Relaxed structures: InSe

In InSe, one Se atom in 16 was replaced by P, Cl or Sb. All runs used one cell of 32 atoms, in which the atoms and the lattice relaxed.

P substituting for Se in InSe (P63/mmc), 1 in 16, spin-polarized, relaxed in PBE+D3(BJ):
{"group": "P3m1", "cell": {"a": 8.096, "c": 16.559}, "sites": [["In", "1a", 0, 0, 0.1671], ["In", "1a", 0, 0, 0.3356], ["In", "1c", "2/3", "1/3", 0.6651], ["In", "1c", "2/3", "1/3", 0.8336], ["In", "3d", 0.0006, 0.5003, 0.1672], ["In", "3d", 0.0008, 0.5004, 0.3361], ["In", "3d", 0.1575, 0.3149, 0.6614], ["In", "3d", 0.1667, 0.3335, 0.8307], ["P", "1a", 0, 0, 0.5881], ["Se", "1a", 0, 0, 0.9088], ["Se", "1c", "2/3", "1/3", 0.0908], ["Se", "1c", "2/3", "1/3", 0.4119], ["Se", "3d", 0.0013, 0.5007, 0.9093], ["Se", "3d", 0.0016, 0.5008, 0.5919], ["Se", "3d", 0.1661, 0.3322, 0.4127], ["Se", "3d", 0.1666, 0.3333, 0.0903]]}

Sb substituting for Se in InSe (P63/mmc), 1 in 16, spin-polarized, relaxed in PBE+D3(BJ):
{"group": "P3m1", "cell": {"a": 8.147, "c": 16.689}, "sites": [["In", "1a", 0, 0, 0.1644], ["In", "1a", 0, 0, 0.3314], ["In", "1c", "2/3", "1/3", 0.667], ["In", "1c", "2/3", "1/3", 0.8345], ["In", "3d", 0.0002, 0.5001, 0.1662], ["In", "3d", 0.1629, 0.3258, 0.6664], ["In", "3d", 0.1675, 0.335, 0.8342], ["In", "3d", 0.5001, 0.0003, 0.334], ["Sb", "1a", 0, 0, 0.5742], ["Se", "1a", 0, 0, 0.9095], ["Se", "1c", "2/3", "1/3", 0.0912], ["Se", "1c", "2/3", "1/3", 0.4096], ["Se", "3d", 0.0018, 0.5009, 0.5951], ["Se", "3d", 0.1657, 0.3314, 0.4086], ["Se", "3d", 0.1672, 0.3345, 0.0904], ["Se", "3d", 0.5004, 0.0007, 0.9111]]}
